Relaxed structures: Ag2CuSn

Hydrostatic pressure was applied to Ag2CuSn. The atoms and the lattice relaxed at each pressure.

Ag2CuSn (Pmn21), at 4 GPa, relaxed in PBEsol (VASP):
{"group": "Pmn2_1", "cell": {"a": 4.572, "b": 4.931, "c": 5.755}, "sites": [["Ag", "2a", 0, 0.1565, 0.2511], ["Ag", "2a", 0, 0.6756, 0.5003], ["Cu", "2a", 0, 0.1704, 0.7484], ["Sn", "2a", 0, 0.6747, 0.0002]]}

Ag2CuSn (Pmn21), at 8 GPa, relaxed in PBEsol (VASP):
{"group": "Pmn2_1", "cell": {"a": 4.529, "b": 4.885, "c": 5.7}, "sites": [["Ag", "2a", 0, 0.1567, 0.251], ["Ag", "2a", 0, 0.675, 0.5003], ["Cu", "2a", 0, 0.1709, 0.7486], ["Sn", "2a", 0, 0.6747, 0.0001]]}

Ag2CuSn (Pmn21), at 12 GPa, relaxed in PBEsol (VASP):
{"group": "Pmn2_1", "cell": {"a": 4.493, "b": 4.845, "c": 5.65}, "sites": [["Ag", "2a", 0, 0.1569, 0.2509], ["Ag", "2a", 0, 0.6746, 0.5003], ["Cu", "2a", 0, 0.1711, 0.7487], ["Sn", "2a", 0, 0.6745, 0.0001]]}
